Crystal record: Mg2ScVO6 (Cc)

This crystal was derived from Mg2InVO6 (Cc; itself made from MgSiO3 by substitution) by replacing In by Sc.

Method
The geometry is from PBE (VASP, 520 eV cutoff) under symmetry constraints. Single-point runs followed with the hybrid PBEsol0 (VASP) and r2SCAN+rVV10 (VASP). Values from the machine-learned potential PET-OMat-S follow a separate relaxation.

Computing times, on virtual CPUs of a shared server
Method | k-points | One run
PBE (VASP) | 3×3×4 | 5.3 min on 1 CPU
r2SCAN+rVV10 (VASP) | 3×3×4 | 7.9 min on 2 CPUs
PBEsol0 (VASP) | 2×2×2 | 4.8 min on 8 CPUs
PET-OMat-S | n/a | under 1 s on 1 CPU
One run is the wall time to compute the 20-atom cell from scratch, at fixed geometry with those k-points, plus any analysis of its bands, orbitals and charges, which differs between methods.

Structure
data_Mg2ScVO6
_symmetry_space_group_name_H-M 'Cc'
_symmetry_Int_Tables_number 9
_cell_length_a 11.04
_cell_length_b 7.955
_cell_length_c 5.819
_cell_angle_alpha 90
_cell_angle_beta 110.75
_cell_angle_gamma 90
loop_
_atom_site_label
_atom_site_fract_x
_atom_site_fract_y
_atom_site_fract_z
O1 0.364 0.0404 0.0314
O2 0.3153 0.6362 0.2078
O3 0.1626 0.2274 0.2733
O4 0.1557 0.5528 0.4582
O5 0.0781 0.1176 0.6323
O6 0.4072 0.3516 0.3796
Mg1 0.0012 0.6848 0.2487
Mg2 0.0012 0.0747 0.261
V1 0.2451 0.4131 0.3181
Sc1 0.2696 0.1161 0.6895

Sc has 5 O at 1.98 to 2.45 Å; V has 6 O at 1.71 to 2.16 Å.

Properties
Property | Method and value
Band gap (eV) | PBE gives 2.21, PBEsol0 gives 4.31, r2SCAN+rVV10 gives 2.45
Formation energy (eV/atom) | PBE gives −2.721
Volume per atom (Å³) | PBE gives 11.95, PET-OMat-S gives 12.06

In PBE the gap is indirect; the valence edge is mainly O p; the conduction edge is mainly V d.

Stability
At 0 K, PET-OMat-S finds almost no stiffness against one strain.